Tetragonal ZrVGa from first principles

ZrVGa was modelled from HfNbSn (I4/mmm) by replacing Nb by V, then replacing Hf by Zr, then replacing Sn by Ga.

How was it computed?
Structure relaxed by r2SCAN in a DFT program. Relaxed separately: the hybrid HSE06, PBEsol and the machine-learned potential PET-OMat-S.

Computing times, on virtual CPUs of a shared AMD EPYC server
Method | k-points | One run
r2SCAN | 9×9×9 | 48 s on 1 CPU
PBEsol | 9×9×9 | 26 s on 1 CPU
r2SCAN+SOC | 9×9×9 | 89 s on 1 CPU
HSE06 | 7×7×7 | 38 s on 4 CPUs
PET-OMat-S | n/a | under 1 s on 1 CPU
One run is the wall time to compute the 6-atom cell from scratch, at fixed geometry with those k-points, plus any analysis of its bands, orbitals and charges, which differs between methods.

HSE06 tends to make a metal's bands too wide and its moments too large, so a GGA is often nearer to measurement. The density of states is a broadened average over interpolated bands, and can be 20% or more from the value at the Fermi level itself.

Where are the atoms?
The crystal is tetragonal (I4/mmm). Its primitive cell in POSCAR format:
ZrVGa
1.0
0 3.7265 0
3.7265 0 0
1.8633 1.8633 -7.4169
V Ga Zr
2 2 2
Direct
0.5 0 0
0 0.5 0
0.3743 0.3743 0.2514
0.6257 0.6257 0.7486
0.1775 0.1775 0.6451
0.8225 0.8225 0.3549

What does the calculation predict?
Property | Method and value
Formation energy (eV/atom) | r2SCAN gives −0.448, HSE06 gives −0.448, PBEsol gives −0.412, PET-OMat-S gives −0.375
Volume per atom (Å³) | r2SCAN gives 17.17, HSE06 gives 17.06, PBEsol gives 16.73, PET-OMat-S gives 17.37
Bulk modulus (GPa) | HSE06 gives 144, PBEsol gives 145, PET-OMat-S gives 124
Density of states at E_F (states/eV per atom) | r2SCAN gives 0.91, HSE06 gives 0.70, PBEsol gives 0.98
Shear modulus (GPa) | HSE06 gives 73, PBEsol gives 69, PET-OMat-S gives 51
Highest phonon at Γ (cm⁻¹) | r2SCAN gives 267, HSE06 gives 268, PBEsol gives 271, PET-OMat-S gives 263

It has no band gap in r2SCAN, and the states at the Fermi level are mainly V d and Zr d. It has none in HSE06 either.

What is known of its stability?
At 0 K, r2SCAN finds no imaginary vibration at the zone centre.